Computed properties of Pb4Sn3S7 (R3m)

The starting structure is that of PbS (Fm-3m), with 3/7 of the Pb replaced by Sn in one ordered arrangement.

How was it computed?
We optimised the atoms and lattice with plane-wave PBEsol in our DFT code, keeping the symmetry. For comparison we relaxed it with the machine-learned potential PET-OMat-S and MS1 (VASP).

Computing times, on virtual CPUs of a shared AMD EPYC server
Method | k-points | One run
PBEsol (our DFT code) | 7×7×1 | 61 s on 1 CPU
MS1 (VASP) | 7×7×1 | not given
r2SCAN (VASP) | 7×7×1 | not given
HSE06 (our DFT code) | 3×3×1 | 81 s on 1 CPU
PET-OMat-S | n/a | under 1 s on 1 CPU
One run is the wall time to compute the 14-atom cell from scratch, at fixed geometry with those k-points, plus any analysis of its bands, orbitals and charges, which differs between methods. Semilocal runs correct the energies, forces and stresses of HSE06 (our DFT code) for a coarse k-mesh, and a single run's time leaves them out.

The formation energy's elemental references include the S8 molecule. MS1 is a meta-GGA “made simple”, with one fitted parameter.

What does the calculation predict?
Property | Method and value
Formation energy (eV/atom) | PBEsol gives −0.522, PET-OMat-S gives −0.496, MS1 gives −0.413
Bulk modulus (GPa) | PBEsol gives 60
Shear modulus (GPa) | PBEsol gives 34

Local-orbital optB88-vdW in the program CP2K disagrees on the formation energy, giving −0.689 eV/atom.

What is known of its stability?
The polar vibrations of monochalcogenides of Ge, Sn or Pb are sensitive to the pseudopotential, the basis and, with a narrow gap or none, the k-mesh. Under one functional, two programs can differ on them by tens of cm⁻¹, and even on whether the cell is stable, so a difference between methods needn't come from the functional. At 0 K, PBEsol finds no imaginary vibration at the zone centre, though PET-OMat-S finds it unstable, with imaginary vibration at the zone centre (down to 25i cm⁻¹).

Where are the atoms?
data_Pb4Sn3S7
_symmetry_space_group_name_H-M 'R3m'
_symmetry_Int_Tables_number 160
_cell_length_a 4.123
_cell_length_b 4.123
_cell_length_c 70.717
_cell_angle_alpha 90
_cell_angle_beta 90
_cell_angle_gamma 120
loop_
_atom_site_label
_atom_site_fract_x
_atom_site_fract_y
_atom_site_fract_z
S1 0 0 0.3576
S2 0 0 0.07
S3 0 0 0.7858
S4 0 0 0.4982
S5 0 0 0.2139
S6 0 0 0.9294
S7 0 0 0.6451
Sn1 0 0 0.0012
Sn2 0 0 0.7139
Sn3 0 0 0.1421
Pb1 0 0 0.428
Pb2 0 0 0.8562
Pb3 0 0 0.5716
Pb4 0 0 0.2871